Computed properties of CrFe2S4 (P-1)

This crystal was built from CrV2S4 (C2/m) by replacing V by Fe.

Method
The DFT code relaxed the cell in PBEsol, with the DFT code's soft PAW datasets, plane waves to 420 eV, Gaussian smearing of 0.1 eV. That geometry also served for the hybrid HSE06 and r2SCAN. A copy was also relaxed with the machine-learned potential SevenNet-0.

Computing times, on virtual CPUs of a shared Intel Xeon server
Method | k-points | One run
PBEsol | 6×6×6 | 4.5 min on 6 CPUs
r2SCAN | 6×6×6 | 4.9 min on 6 CPUs
HSE06 | 6×6×6 | 9.7 min on 16 CPUs
SevenNet-0 | n/a | under 1 s on 1 CPU
PBEsol+DMFT (w2dynamics) | 12×6×6 | not given
One run is the wall time to compute the 14-atom cell from scratch, at fixed geometry with those k-points, plus any analysis of its bands, orbitals and charges, which differs between methods. DMFT's k-points and times are for primitive cells, which can have fewer atoms, and one run covers its bands and all the iterations of its loop.

The relaxed crystal lies within 0.1 Å of the higher symmetry C2/m. In a test of crystals so near a higher symmetry, about one in twenty had stopped over 1 meV per atom short of its minimum. The formation energy's elemental references include the S8 molecule. HSE06 tends to make a metal's bands too wide and its moments too large, so a GGA is often nearer to measurement. The density of states is a broadened average over interpolated bands, and can be 20% or more from the value at the Fermi level itself. Bulk CrFe2S4 was computed with one antiparallel order, which can lower its symmetry. At its relaxed geometry under PBEsol, the parallel order ends within 15 meV per magnetic atom, so the true order is left open.

Structure
The crystal is triclinic (P-1). Its 14-atom cell in extended XYZ format, in Å:
14
Lattice="5.6072 -1.5924 -0.1873 0.0114 6.4116 -0.0103 3.2396 1.6008 4.9326" pbc="T T T"
S 5.783 4.801 2.06
S 3.075 1.619 2.675
S 3.974 0.009 -0.028
S 4.884 6.411 4.763
S 5.777 1.595 2.065
S 3.081 4.825 2.67
S 3.98 3.215 -0.034
S 4.878 3.205 4.769
Fe 2.27 6.435 1.449
Fe 6.589 -0.015 3.286
Fe 2.264 3.229 1.454
Fe 6.594 3.191 3.28
Cr 0 0 0
Cr 0.006 3.206 -0.005

Properties
Property | Method and value
Formation energy (eV/atom) | SevenNet-0 gives −0.521
Spin moment per atom (μB) | HSE06 gives 0.43, r2SCAN gives 0.35
Volume per atom (Å³) | SevenNet-0 gives 14.72
Density of states within 0.4 eV of E_F (states/eV per atom) | HSE06 gives 0.17, r2SCAN gives 0.50

Dynamical mean-field theory (PBEsol+DMFT in w2dynamics; U = 4.5 eV and J = 0.7 eV on Cr d; U = 6.6 eV and J = 0.82 eV on Fe d; a static U of 3 eV on S p) describes the paramagnet at 600 K. Such results depend on U and J, and some true Mott insulators stay metals. The paramagnet is a metal whose quasiparticles are damped, so its mass enhancement is rough. It has a mass enhancement of 2.3 and unscreened d moments of up to 1.4 μB.